Relaxed structures: RbK2PtO4

Films of RbK2PtO4 with (100) faces were cut to different thicknesses. Each has the bulk's composition, and bare surfaces. The in-plane lattice was held at the bulk's, and all atoms relaxed.

RbK2PtO4 (I-4m2), relaxed in PBEsol:
{"group": "I-4m2", "cell": {"a": 6.33, "c": 7.159}, "sites": [["K", "2b", 0, 0, 0.5], ["K", "2d", 0, 0.5, 0.75], ["O", "8h", 0.2099, 0.2901, 0.25], ["Pt", "2c", 0, 0.5, 0.25], ["Rb", "2a", 0, 0, 0]]}

The (100) surface of RbK2PtO4 (I-4m2), 6.3 Å film, relaxed in r2SCAN:
16
Lattice="6.3634 0 0 0 7.176 0 0 0 18.822" pbc="T T F"
O 1.335 1.428 6.99
O 5.028 1.428 6.99
K 0 5.881 7.386
Rb 3.182 3.427 7.679
Pt 0 1.68 8.244
K 3.182 0.342 8.353
O 1.846 5.464 9.213
O 4.517 5.464 9.213
O 1.336 1.876 9.609
O 5.028 1.876 9.609
K 0 3.93 10.469
Pt 3.182 5.268 10.578
Rb 0 7.015 11.142
K 3.182 2.293 11.436
O 1.847 5.016 11.832
O 4.517 5.016 11.832

The (100) surface of RbK2PtO4 (I-4m2), 6.3 Å film, relaxed in PBEsol:
16
Lattice="6.3299 0 0 0 7.1588 0 0 0 18.822" pbc="T T F"
O 1.334 1.445 7.006
O 4.996 1.445 7.006
K 0 5.868 7.406
Rb 3.165 3.41 7.696
K 3.165 0.331 8.342
Pt 0 1.678 8.266
O 1.831 5.439 9.193
O 4.499 5.439 9.193
O 1.334 1.859 9.629
O 4.996 1.859 9.629
K 0 3.91 10.48
Pt 3.165 5.258 10.556
Rb 0 6.99 11.126
K 3.165 2.289 11.416
O 1.831 5.025 11.816
O 4.499 5.025 11.816

The (100) surface of RbK2PtO4 (I-4m2), 9.5 Å film, relaxed in r2SCAN:
24
Lattice="6.3634 0 0 0 7.176 0 0 0 21.9869" pbc="T T F"
O 1.366 1.205 6.739
O 4.997 1.205 6.739
Rb 3.182 3.38 7.564
Pt 0 1.661 7.88
K 0 5.491 7.868
K 3.182 0.195 8.288
O 1.311 2.107 9.189
O 5.053 2.107 9.189
O 1.847 5.455 9.636
O 4.516 5.455 9.636
Rb 0 0.153 10.993
K 3.182 2.289 10.993
K 0 3.742 10.993
Pt 3.182 5.467 10.993
O 1.847 5.455 12.351
O 4.516 5.455 12.351
O 1.311 2.107 12.798
O 5.053 2.107 12.798
K 3.182 0.195 13.699
Pt 0 1.661 14.107
K 0 5.491 14.119
Rb 3.182 3.38 14.423
O 1.366 1.205 15.248
O 4.997 1.205 15.248

The (100) surface of RbK2PtO4 (I-4m2), 9.5 Å film, relaxed in PBEsol:
24
Lattice="6.3299 0 0 0 7.1588 0 0 0 21.9869" pbc="T T F"
O 1.36 1.202 6.751
O 4.969 1.202 6.751
Rb 3.165 3.317 7.545
Pt 0 1.663 7.903
K 0 5.484 7.894
K 3.165 0.173 8.282
O 1.314 2.111 9.201
O 5.016 2.111 9.201
O 1.831 5.454 9.64
O 4.499 5.454 9.64
Rb 0 0.162 10.993
K 3.165 2.299 10.993
K 0 3.741 10.993
Pt 3.165 5.465 10.993
O 1.831 5.454 12.347
O 4.499 5.454 12.347
O 1.314 2.111 12.785
O 5.016 2.111 12.785
K 3.165 0.173 13.705
Pt 0 1.663 14.084
K 0 5.484 14.093
Rb 3.165 3.317 14.442
O 1.36 1.202 15.236
O 4.969 1.202 15.236

The (100) surface of RbK2PtO4 (I-4m2), 12.7 Å film, relaxed in r2SCAN:
32
Lattice="6.3634 0 0 0 7.176 0 0 0 25.1518" pbc="T T F"
O 1.358 1.377 6.765
O 5.006 1.377 6.765
Rb 3.182 3.421 7.726
K 0 5.59 7.696
Pt 0 1.695 7.963
K 3.182 0.218 8.192
O 1.318 1.984 9.309
O 5.045 1.984 9.309
O 1.85 5.416 9.451
O 4.513 5.416 9.451
Pt 3.182 5.381 10.812
K 0 3.674 10.937
Rb 0 0.071 11.037
K 3.182 1.95 11.165
O 1.847 5.339 12.134
O 4.517 5.339 12.134
O 1.335 1.751 13.018
O 5.029 1.751 13.018
K 0 5.538 13.987
Rb 3.182 3.659 14.115
K 3.182 0.086 14.215
Pt 0 1.793 14.34
O 1.332 1.828 15.701
O 5.032 1.828 15.701
O 1.863 5.572 15.843
O 4.5 5.572 15.843
K 0 3.806 16.96
Pt 3.182 5.283 17.189
Rb 0 7.009 17.426
K 3.182 2.002 17.456
O 1.824 4.965 18.387
O 4.539 4.965 18.387

The (100) surface of RbK2PtO4 (I-4m2), 12.7 Å film, relaxed in PBEsol:
32
Lattice="6.3299 0 0 0 7.1588 0 0 0 25.1518" pbc="T T F"
O 1.355 1.416 6.787
O 4.975 1.416 6.787
K 0 5.584 7.719
Rb 3.165 3.397 7.777
Pt 0 1.7 7.999
K 3.165 0.21 8.18
O 1.32 1.959 9.345
O 5.01 1.959 9.345
O 1.836 5.405 9.441
O 4.494 5.405 9.441
Pt 3.165 5.362 10.8
K 0 3.673 10.921
Rb 0 0.073 11.053
K 3.165 1.923 11.185
O 1.83 5.315 12.122
O 4.5 5.315 12.122
O 1.335 1.735 13.03
O 4.995 1.735 13.03
K 0 5.502 13.967
Rb 3.165 3.653 14.099
K 3.165 0.093 14.231
Pt 0 1.783 14.351
O 1.329 1.825 15.711
O 5.001 1.825 15.711
O 1.845 5.538 15.807
O 4.485 5.538 15.807
K 0 3.79 16.971
Pt 3.165 5.28 17.152
K 3.165 2.004 17.433
Rb 0 6.977 17.375
O 1.81 4.996 18.365
O 4.52 4.996 18.365

The (100) surface of RbK2PtO4 (I-4m2), 15.8 Å film, relaxed in r2SCAN:
40
Lattice="6.3634 0 0 0 7.176 0 0 0 28.3168" pbc="T T F"
O 1.363 1.272 6.736
O 5.001 1.272 6.736
Rb 3.182 3.399 7.676
K 0 5.517 7.777
Pt 0 1.654 7.907
K 3.182 0.18 8.219
O 1.312 2.018 9.237
O 5.052 2.018 9.237
O 1.854 5.393 9.534
O 4.51 5.393 9.534
Pt 3.182 5.402 10.9
Rb 0 0.056 11.019
K 0 3.668 10.963
K 3.182 2.028 11.063
O 1.847 5.4 12.23
O 4.517 5.4 12.23
O 1.333 1.833 12.837
O 5.031 1.833 12.837
K 3.182 0.046 14.158
Pt 0 1.832 14.158
Rb 3.182 3.665 14.158
K 0 5.388 14.158
O 1.333 1.833 15.48
O 5.031 1.833 15.48
O 1.847 5.4 16.087
O 4.517 5.4 16.087
Rb 0 0.056 17.298
K 3.182 2.028 17.254
K 0 3.668 17.354
Pt 3.182 5.402 17.417
O 1.854 5.393 18.783
O 4.51 5.393 18.783
O 1.312 2.018 19.079
O 5.052 2.018 19.079
K 3.182 0.18 20.097
Pt 0 1.654 20.41
K 0 5.517 20.54
Rb 3.182 3.399 20.641
O 1.363 1.272 21.581
O 5.001 1.272 21.581

The (100) surface of RbK2PtO4 (I-4m2), 15.8 Å film, relaxed in PBEsol:
40
Lattice="6.3299 0 0 0 7.1588 0 0 0 28.3168" pbc="T T F"
O 1.36 1.311 6.76
O 4.97 1.311 6.76
Rb 3.165 3.374 7.733
K 0 5.504 7.817
Pt 0 1.663 7.947
K 3.165 0.169 8.215
O 1.313 1.998 9.277
O 5.017 1.998 9.277
O 1.839 5.383 9.543
O 4.491 5.383 9.543
Pt 3.165 5.387 10.907
Rb 0 0.054 11.04
K 0 3.655 10.976
K 3.165 2.009 11.084
O 1.831 5.382 12.238
O 4.498 5.382 12.238
O 1.332 1.825 12.838
O 4.998 1.825 12.838
K 3.165 0.048 14.158
Pt 0 1.825 14.158
Rb 3.165 3.657 14.158
K 0 5.369 14.158
O 1.332 1.825 15.479
O 4.998 1.825 15.479
O 1.831 5.382 16.079
O 4.498 5.382 16.079
K 3.165 2.009 17.233
Rb 0 0.054 17.277
K 0 3.655 17.341
Pt 3.165 5.387 17.41
O 1.839 5.383 18.774
O 4.491 5.383 18.774
O 1.313 1.998 19.04
O 5.017 1.998 19.04
K 3.165 0.169 20.102
Pt 0 1.663 20.37
K 0 5.504 20.499
Rb 3.165 3.374 20.584
O 1.36 1.311 21.557
O 4.97 1.311 21.557
